Relaxed structures: Cu2ZrS3

Sheets with different numbers of layers were taken from layered Cu2ZrS3, stacked as in the bulk. Each sheet stands free in vacuum, and its atoms and in-plane lattice relaxed.

A sheet of Cu2ZrS3 (P21/m), 1 layer, relaxed in HSE06+D3 (VASP):
12
Lattice="3.6363 0 0 0 11.0103 0 0 0 16.1235" pbc="T T F"
S 2.727 6.205 6.502
S 0.909 9.837 6.607
S 0.909 2.676 6.651
Cu 0.909 7.561 7.073
Zr 0.909 4.762 7.772
Cu 0.909 0.723 7.996
Cu 2.727 2.565 8.127
Zr 2.727 9.536 8.351
Cu 2.727 6.737 9.051
S 2.727 0.611 9.473
S 2.727 4.462 9.517
S 0.909 8.094 9.621

A sheet of Cu2ZrS3 (P21/m), 1 layer, relaxed in rVV10 (our DFT code):
12
Lattice="3.6859 0 0 0 11.0207 0 0 0 16.1235" pbc="T T F"
S 2.764 6.218 6.435
S 0.921 2.657 6.61
S 0.921 9.85 6.582
Cu 0.921 7.554 7.062
Zr 0.921 4.776 7.771
Cu 0.921 0.722 8.039
Cu 2.764 2.569 8.084
Zr 2.764 9.536 8.352
Cu 2.764 6.758 9.061
S 2.764 0.634 9.514
S 2.764 4.462 9.541
S 0.921 8.093 9.688

A sheet of Cu2ZrS3 (P21/m), 1 layer, relaxed in r2SCAN+D3(BJ) (our DFT code):
12
Lattice="3.6418 0 0 0 10.9131 0 0 0 16.1235" pbc="T T F"
S 2.731 6.202 6.48
S 0.91 2.606 6.636
S 0.91 9.761 6.628
Cu 0.91 7.498 7.136
Zr 0.91 4.721 7.747
Cu 0.91 0.717 8.035
Cu 2.731 2.541 8.089
Zr 2.731 9.451 8.377
Cu 2.731 6.674 8.987
S 2.731 0.652 9.487
S 2.731 4.411 9.496
S 0.91 7.97 9.644

A sheet of Cu2ZrS3 (P21/m), 2 layers, relaxed in HSE06+D3 (VASP) (doubtful: the cells may differ in a second way, such as a distortion that only some of them made, so their differences needn't come from the stated change):
24
Lattice="3.6515 0 0 0 11.2493 0 0 0 21.9138" pbc="T T F"
S 2.739 6.467 6.706
S 0.913 2.837 6.76
Cu 0.913 7.793 7.272
S 0.913 10.047 7.303
Zr 0.913 4.937 7.878
Cu 2.739 2.752 8.195
Cu 0.913 0.898 8.266
Zr 2.739 9.921 9.084
Cu 2.739 6.94 9.154
S 2.739 4.624 9.59
S 2.739 0.966 9.688
S 0.913 8.15 10.029
S 2.739 9.818 11.884
S 0.913 5.752 12.225
S 0.913 2.095 12.324
Zr 0.913 8.047 12.83
Cu 0.913 11.027 12.759
Cu 2.739 5.82 13.648
Cu 0.913 3.967 13.718
Zr 2.739 1.781 14.035
S 2.739 7.921 14.611
Cu 2.739 10.174 14.642
S 0.913 0.252 15.208
S 2.739 3.882 15.153

A sheet of Cu2ZrS3 (P21/m), 2 layers, relaxed in rVV10 (our DFT code) (doubtful: the cells may differ in a second way, such as a distortion that only some of them made, so their differences needn't come from the stated change):
24
Lattice="3.7044 0 0 0 11.2666 0 0 0 21.9138" pbc="T T F"
S 2.778 6.51 6.585
S 0.926 2.849 6.656
Cu 0.926 7.809 7.161
S 0.926 10.082 7.239
Zr 0.926 4.978 7.827
Cu 2.778 2.775 8.082
Cu 0.926 0.93 8.26
Zr 2.778 9.951 9.046
Cu 2.778 6.983 9.089
S 2.778 4.644 9.563
S 2.778 1.029 9.671
S 0.926 8.145 10.026
S 2.778 9.85 11.888
S 0.926 5.7 12.243
S 0.926 2.084 12.35
Cu 0.926 11.012 12.825
Zr 0.926 8.044 12.867
Cu 2.778 5.799 13.654
Cu 0.926 3.953 13.832
Zr 2.778 1.751 14.087
S 2.778 7.914 14.675
Cu 2.778 10.187 14.753
S 0.926 0.218 15.329
S 2.778 3.88 15.258

A sheet of Cu2ZrS3 (P21/m), 2 layers, relaxed in r2SCAN+D3(BJ) (our DFT code) (doubtful: the cells may differ in a second way, such as a distortion that only some of them made, so their differences needn't come from the stated change):
24
Lattice="3.6508 0 0 0 11.1288 0 0 0 21.9138" pbc="T T F"
S 0.913 2.787 6.743
S 2.738 6.48 6.701
Cu 0.913 7.739 7.348
S 0.913 9.985 7.28
Zr 0.913 4.912 7.864
Cu 2.738 2.74 8.154
Cu 0.913 0.917 8.29
Cu 2.738 6.879 9.141
Zr 2.738 9.83 9.072
S 2.738 4.577 9.584
S 2.738 1.016 9.682
S 0.913 8.034 10.022
S 2.738 9.741 11.892
S 0.913 5.631 12.232
S 0.913 2.07 12.33
Zr 0.913 7.945 12.842
Cu 0.913 10.896 12.772
Cu 2.738 5.729 13.623
Cu 0.913 3.906 13.76
Zr 2.738 1.734 14.05
S 2.738 7.791 14.634
Cu 2.738 10.036 14.566
S 0.913 0.166 15.213
S 2.738 3.859 15.17

A sheet of Cu2ZrS3 (P21/m), 3 layers, relaxed in HSE06+D3 (VASP):
36
Lattice="3.6426 0 0 0 11.0273 0 0 0 27.7041" pbc="T T F"
S 2.732 6.231 6.484
S 0.911 9.874 6.539
S 0.911 2.729 6.64
Cu 0.911 7.594 7.02
Zr 0.911 4.808 7.77
Cu 0.911 0.747 7.933
Cu 2.732 2.608 8.117
Zr 2.732 9.568 8.279
Cu 2.732 6.767 9.079
S 2.732 0.629 9.396
S 2.732 4.495 9.513
S 0.911 8.136 9.539
S 0.911 2.118 12.341
S 2.732 9.497 12.351
S 0.911 5.999 12.496
Cu 0.911 10.869 12.792
Zr 0.911 8.079 13.624
Cu 0.911 4.004 13.741
Cu 2.732 5.875 13.964
Zr 2.732 1.8 14.08
Cu 2.732 10.037 14.912
S 2.732 3.88 15.209
S 0.911 0.381 15.354
S 2.732 7.761 15.363
S 2.732 1.743 18.166
S 0.911 5.384 18.191
S 0.911 9.25 18.308
Cu 0.911 3.111 18.625
Zr 0.911 0.31 19.425
Cu 0.911 7.271 19.587
Cu 2.732 9.132 19.772
Zr 2.732 5.071 19.934
Cu 2.732 2.285 20.684
S 2.732 7.15 21.065
S 2.732 0.005 21.165
S 0.911 3.648 21.22

A sheet of Cu2ZrS3 (P21/m), 3 layers, relaxed in rVV10 (our DFT code):
36
Lattice="3.6935 0 0 0 11.0478 0 0 0 27.7041" pbc="T T F"
S 2.77 6.279 6.425
S 0.923 9.928 6.542
S 0.923 2.739 6.6
Cu 0.923 7.626 7.031
Zr 0.923 4.851 7.775
Cu 0.923 0.782 7.99
Cu 2.77 2.648 8.076
Zr 2.77 9.617 8.31
Cu 2.77 6.822 9.053
S 2.77 0.699 9.458
S 2.77 4.527 9.548
S 0.923 8.162 9.618
S 0.923 2.13 12.327
S 2.77 9.529 12.278
S 0.923 5.972 12.438
Cu 0.923 10.879 12.823
Zr 0.923 8.09 13.605
Cu 0.923 4.012 13.792
Cu 2.77 5.885 13.912
Zr 2.77 1.807 14.1
Cu 2.77 10.066 14.881
S 2.77 3.925 15.266
S 0.923 0.368 15.426
S 2.77 7.767 15.377
S 2.77 1.735 18.086
S 0.923 5.37 18.156
S 0.923 9.198 18.246
Cu 0.923 3.075 18.652
Zr 0.923 0.28 19.394
Cu 0.923 7.249 19.628
Cu 2.77 9.115 19.714
Zr 2.77 5.046 19.93
Cu 2.77 2.272 20.673
S 2.77 7.158 21.104
S 2.77 11.017 21.162
S 0.923 3.618 21.279

A sheet of Cu2ZrS3 (P21/m), 3 layers, relaxed in r2SCAN+D3(BJ) (our DFT code):
36
Lattice="3.6446 0 0 0 10.9373 0 0 0 27.7041" pbc="T T F"
S 2.733 6.262 6.573
S 0.911 2.688 6.722
S 0.911 9.832 6.698
Cu 0.911 7.565 7.214
Zr 0.911 4.793 7.848
Cu 0.911 0.776 8.087
Cu 2.733 2.616 8.174
Zr 2.733 9.528 8.448
Cu 2.733 6.73 9.112
S 2.733 0.721 9.529
S 2.733 4.467 9.597
S 0.911 8.037 9.684
S 2.733 9.481 12.321
S 0.911 2.119 12.385
S 0.911 5.886 12.466
Cu 0.911 10.792 12.874
Zr 0.911 8.003 13.569
Cu 0.911 3.975 13.796
Cu 2.733 5.824 13.908
Zr 2.733 1.795 14.135
Cu 2.733 9.944 14.831
S 2.733 3.912 15.238
S 2.733 7.68 15.319
S 0.911 0.317 15.384
S 2.733 1.761 18.02
S 0.911 5.331 18.107
S 0.911 9.078 18.175
Cu 0.911 3.068 18.592
Zr 0.911 0.27 19.256
Cu 0.911 7.182 19.53
Cu 2.733 9.023 19.617
Zr 2.733 5.005 19.856
Cu 2.733 2.234 20.491
S 2.733 7.111 20.982
S 2.733 10.903 21.006
S 0.911 3.536 21.131
